Relaxed structures: IrPtCo2Cu2

A uniaxial stress strained IrPtCo2Cu2 along [0001]. Positive strain is tensile. The atoms and the rest of the lattice relaxed, so that the only stress is the imposed one.

IrPtCo2Cu2 (P3m1), spin-polarized, relaxed in PBEsol (VASP):
{"group": "P3m1", "cell": {"a": 2.625, "c": 25.012}, "sites": [["Co", "1c", "2/3", "1/3", 0.1682], ["Co", "1c", "2/3", "1/3", 0.4199], ["Co", "1c", "2/3", "1/3", 0.6676], ["Co", "1c", "2/3", "1/3", 0.9159], ["Cu", "1b", "1/3", "2/3", 0.247], ["Cu", "1b", "1/3", "2/3", 0.499], ["Cu", "1b", "1/3", "2/3", 0.7473], ["Cu", "1b", "1/3", "2/3", 0.9953], ["Ir", "1a", 0, 0, 0.5864], ["Ir", "1a", 0, 0, 0.8347], ["Pt", "1a", 0, 0, 0.0834], ["Pt", "1a", 0, 0, 0.3352]]}

IrPtCo2Cu2 (P3m1), +0.5% uniaxial strain along [0001], spin-polarized, relaxed in PBEsol (VASP):
{"group": "P3m1", "cell": {"a": 2.622, "c": 25.138}, "sites": [["Co", "1c", "2/3", "1/3", 0.1682], ["Co", "1c", "2/3", "1/3", 0.4199], ["Co", "1c", "2/3", "1/3", 0.6676], ["Co", "1c", "2/3", "1/3", 0.9158], ["Cu", "1b", "1/3", "2/3", 0.247], ["Cu", "1b", "1/3", "2/3", 0.4991], ["Cu", "1b", "1/3", "2/3", 0.7473], ["Cu", "1b", "1/3", "2/3", 0.9953], ["Ir", "1a", 0, 0, 0.5865], ["Ir", "1a", 0, 0, 0.8347], ["Pt", "1a", 0, 0, 0.0834], ["Pt", "1a", 0, 0, 0.3352]]}

IrPtCo2Cu2 (P3m1), +1% uniaxial strain along [0001], spin-polarized, relaxed in PBEsol (VASP):
{"group": "P3m1", "cell": {"a": 2.62, "c": 25.263}, "sites": [["Co", "1c", "2/3", "1/3", 0.1681], ["Co", "1c", "2/3", "1/3", 0.4199], ["Co", "1c", "2/3", "1/3", 0.6675], ["Co", "1c", "2/3", "1/3", 0.9157], ["Cu", "1b", "1/3", "2/3", 0.247], ["Cu", "1b", "1/3", "2/3", 0.4992], ["Cu", "1b", "1/3", "2/3", 0.7474], ["Cu", "1b", "1/3", "2/3", 0.9953], ["Ir", "1a", 0, 0, 0.5865], ["Ir", "1a", 0, 0, 0.8347], ["Pt", "1a", 0, 0, 0.0835], ["Pt", "1a", 0, 0, 0.3353]]}

IrPtCo2Cu2 (P3m1), +1.5% uniaxial strain along [0001], spin-polarized, relaxed in PBEsol (VASP):
{"group": "P3m1", "cell": {"a": 2.617, "c": 25.388}, "sites": [["Co", "1c", "2/3", "1/3", 0.1681], ["Co", "1c", "2/3", "1/3", 0.4199], ["Co", "1c", "2/3", "1/3", 0.6674], ["Co", "1c", "2/3", "1/3", 0.9155], ["Cu", "1b", "1/3", "2/3", 0.2471], ["Cu", "1b", "1/3", "2/3", 0.4992], ["Cu", "1b", "1/3", "2/3", 0.7474], ["Cu", "1b", "1/3", "2/3", 0.9952], ["Ir", "1a", 0, 0, 0.5866], ["Ir", "1a", 0, 0, 0.8347], ["Pt", "1a", 0, 0, 0.0835], ["Pt", "1a", 0, 0, 0.3353]]}

IrPtCo2Cu2 (P3m1), +1.5% uniaxial strain along [0001], other dimensions held, spin-polarized, relaxed in PBEsol (VASP):
{"group": "P3m1", "cell": {"a": 2.625, "c": 25.388}, "sites": [["Co", "1c", "2/3", "1/3", 0.168], ["Co", "1c", "2/3", "1/3", 0.4199], ["Co", "1c", "2/3", "1/3", 0.6674], ["Co", "1c", "2/3", "1/3", 0.9155], ["Cu", "1b", "1/3", "2/3", 0.2471], ["Cu", "1b", "1/3", "2/3", 0.4993], ["Cu", "1b", "1/3", "2/3", 0.7474], ["Cu", "1b", "1/3", "2/3", 0.9952], ["Ir", "1a", 0, 0, 0.5866], ["Ir", "1a", 0, 0, 0.8347], ["Pt", "1a", 0, 0, 0.0835], ["Pt", "1a", 0, 0, 0.3354]]}
